Relaxed structures: TiVSi

In TiVSi, every V atom was replaced by Nb, Mo, Ta or W. Each began in the structure of TiVSi, and the atoms and the lattice relaxed within its symmetry.

TiVSi (P4/nmm), relaxed in optB88-vdW (SIESTA):
{"group": "P4/nmm", "origin": 2, "cell": {"a": 3.547, "c": 6.967}, "sites": [["Si", "2c", 0.25, 0.25, 0.2643], ["Ti", "2c", 0.25, 0.25, 0.6388], ["V", "2a", 0.25, 0.75, 0]]}

TiNbSi (P4/nmm), relaxed in PBEsol (our DFT code):
{"group": "P4/nmm", "origin": 2, "cell": {"a": 3.689, "c": 7.109}, "sites": [["Nb", "2a", 0.25, 0.75, 0], ["Si", "2c", 0.25, 0.25, 0.2778], ["Ti", "2c", 0.25, 0.25, 0.6382]]}

TiNbSi (P4/nmm), relaxed in LDA (VASP):
{"group": "P4/nmm", "origin": 2, "cell": {"a": 3.677, "c": 7.075}, "sites": [["Nb", "2a", 0.25, 0.75, 0], ["Si", "2c", 0.25, 0.25, 0.2798], ["Ti", "2c", 0.25, 0.25, 0.6385]]}

TiNbSi (P4/nmm), relaxed in HSE06 (our DFT code):
{"group": "P4/nmm", "origin": 2, "cell": {"a": 3.707, "c": 7.121}, "sites": [["Nb", "2a", 0.25, 0.75, 0], ["Si", "2c", 0.25, 0.25, 0.2758], ["Ti", "2c", 0.25, 0.25, 0.6364]]}

TiNbSi (P4/nmm), relaxed in HISS (our DFT code):
{"group": "P4/nmm", "origin": 2, "cell": {"a": 3.701, "c": 7.091}, "sites": [["Nb", "2a", 0.25, 0.75, 0], ["Si", "2c", 0.25, 0.25, 0.2757], ["Ti", "2c", 0.25, 0.25, 0.6362]]}

TiNbSi (P4/nmm), relaxed in optB88-vdW (SIESTA):
{"group": "P4/nmm", "origin": 2, "cell": {"a": 3.737, "c": 7.184}, "sites": [["Nb", "2a", 0.25, 0.75, 0], ["Si", "2c", 0.25, 0.25, 0.2795], ["Ti", "2c", 0.25, 0.25, 0.639]]}

TiMoSi (P4/nmm), unstable to distortion according to a learned potential, relaxed in PBEsol (our DFT code):
{"group": "P4/nmm", "origin": 2, "cell": {"a": 3.617, "c": 6.937}, "sites": [["Mo", "2a", 0.25, 0.75, 0], ["Si", "2c", 0.25, 0.25, 0.2775], ["Ti", "2c", 0.25, 0.25, 0.6443]]}

TiMoSi (P4/nmm), unstable to distortion according to a learned potential, relaxed in LDA (VASP):
{"group": "P4/nmm", "origin": 2, "cell": {"a": 3.592, "c": 6.906}, "sites": [["Mo", "2a", 0.25, 0.75, 0], ["Si", "2c", 0.25, 0.25, 0.2792], ["Ti", "2c", 0.25, 0.25, 0.6447]]}

TiMoSi (P4/nmm), unstable to distortion according to a learned potential, relaxed in HSE06 (our DFT code):
{"group": "P4/nmm", "origin": 2, "cell": {"a": 3.626, "c": 6.949}, "sites": [["Mo", "2a", 0.25, 0.75, 0], ["Si", "2c", 0.25, 0.25, 0.2756], ["Ti", "2c", 0.25, 0.25, 0.6415]]}

TiMoSi (P4/nmm), unstable to distortion according to a learned potential, relaxed in HISS (our DFT code):
{"group": "P4/nmm", "origin": 2, "cell": {"a": 3.621, "c": 6.913}, "sites": [["Mo", "2a", 0.25, 0.75, 0], ["Si", "2c", 0.25, 0.25, 0.2748], ["Ti", "2c", 0.25, 0.25, 0.6402]]}

TiMoSi (P4/nmm), unstable to distortion according to a learned potential, relaxed in optB88-vdW (SIESTA):
{"group": "P4/nmm", "origin": 2, "cell": {"a": 3.669, "c": 7.016}, "sites": [["Mo", "2a", 0.25, 0.75, 0], ["Si", "2c", 0.25, 0.25, 0.2791], ["Ti", "2c", 0.25, 0.25, 0.6448]]}

TiTaSi (P4/nmm), relaxed in optB88-vdW (SIESTA):
{"group": "P4/nmm", "origin": 2, "cell": {"a": 3.759, "c": 7.129}, "sites": [["Si", "2c", 0.25, 0.25, 0.2782], ["Ta", "2a", 0.25, 0.75, 0], ["Ti", "2c", 0.25, 0.25, 0.641]]}

TiWSi (P4/nmm), unstable to distortion according to a learned potential, relaxed in r2SCAN (our DFT code):
{"group": "P4/nmm", "origin": 2, "cell": {"a": 3.676, "c": 6.929}, "sites": [["Si", "2c", 0.25, 0.25, 0.2757], ["Ti", "2c", 0.25, 0.25, 0.6453], ["W", "2a", 0.25, 0.75, 0]]}

TiWSi (P4/nmm), unstable to distortion according to a learned potential, relaxed in PBEsol (our DFT code):
{"group": "P4/nmm", "origin": 2, "cell": {"a": 3.653, "c": 6.902}, "sites": [["Si", "2c", 0.25, 0.25, 0.2776], ["Ti", "2c", 0.25, 0.25, 0.6462], ["W", "2a", 0.25, 0.75, 0]]}

TiWSi (P4/nmm), unstable to distortion according to a learned potential, relaxed in LDA (VASP):
{"group": "P4/nmm", "origin": 2, "cell": {"a": 3.622, "c": 6.881}, "sites": [["Si", "2c", 0.25, 0.25, 0.2795], ["Ti", "2c", 0.25, 0.25, 0.6462], ["W", "2a", 0.25, 0.75, 0]]}

TiWSi (P4/nmm), unstable to distortion according to a learned potential, relaxed in HSE06 (our DFT code):
{"group": "P4/nmm", "origin": 2, "cell": {"a": 3.666, "c": 6.9}, "sites": [["Si", "2c", 0.25, 0.25, 0.2765], ["Ti", "2c", 0.25, 0.25, 0.6444], ["W", "2a", 0.25, 0.75, 0]]}

TiWSi (P4/nmm), unstable to distortion according to a learned potential, relaxed in HISS (our DFT code):
{"group": "P4/nmm", "origin": 2, "cell": {"a": 3.663, "c": 6.853}, "sites": [["Si", "2c", 0.25, 0.25, 0.2758], ["Ti", "2c", 0.25, 0.25, 0.6436], ["W", "2a", 0.25, 0.75, 0]]}

TiWSi (P4/nmm), unstable to distortion according to a learned potential, relaxed in optB88-vdW (SIESTA):
{"group": "P4/nmm", "origin": 2, "cell": {"a": 3.7, "c": 6.981}, "sites": [["Si", "2c", 0.25, 0.25, 0.2792], ["Ti", "2c", 0.25, 0.25, 0.6465], ["W", "2a", 0.25, 0.75, 0]]}

TiWSi (P4/nmm), held on the lattice of TiVSi, relaxed in r2SCAN (our DFT code):
{"group": "P4/nmm", "origin": 2, "cell": {"a": 3.524, "c": 6.941}, "sites": [["Si", "2c", 0.25, 0.25, 0.2801], ["Ti", "2c", 0.25, 0.25, 0.6423], ["W", "2a", 0.25, 0.75, 0]]}

TiWSi (P4/nmm), held on the lattice of TiVSi, relaxed in PBEsol (our DFT code):
{"group": "P4/nmm", "origin": 2, "cell": {"a": 3.498, "c": 6.905}, "sites": [["Si", "2c", 0.25, 0.25, 0.2817], ["Ti", "2c", 0.25, 0.25, 0.6428], ["W", "2a", 0.25, 0.75, 0]]}

TiWSi (P4/nmm), held on the lattice of TiVSi, relaxed in LDA (VASP):
{"group": "P4/nmm", "origin": 2, "cell": {"a": 3.469, "c": 6.868}, "sites": [["Si", "2c", 0.25, 0.25, 0.2839], ["Ti", "2c", 0.25, 0.25, 0.6431], ["W", "2a", 0.25, 0.75, 0]]}

TiWSi (P4/nmm), held on the lattice of TiVSi, relaxed in HSE06 (our DFT code):
{"group": "P4/nmm", "origin": 2, "cell": {"a": 3.507, "c": 6.916}, "sites": [["Si", "2c", 0.25, 0.25, 0.2811], ["Ti", "2c", 0.25, 0.25, 0.6415], ["W", "2a", 0.25, 0.75, 0]]}

TiWSi (P4/nmm), held on the lattice of TiVSi, relaxed in HISS (our DFT code):
{"group": "P4/nmm", "origin": 2, "cell": {"a": 3.495, "c": 6.889}, "sites": [["Si", "2c", 0.25, 0.25, 0.2807], ["Ti", "2c", 0.25, 0.25, 0.6408], ["W", "2a", 0.25, 0.75, 0]]}

TiWSi (P4/nmm), held on the lattice of TiVSi, relaxed in optB88-vdW (SIESTA):
{"group": "P4/nmm", "origin": 2, "cell": {"a": 3.547, "c": 6.967}, "sites": [["Si", "2c", 0.25, 0.25, 0.2829], ["Ti", "2c", 0.25, 0.25, 0.643], ["W", "2a", 0.25, 0.75, 0]]}
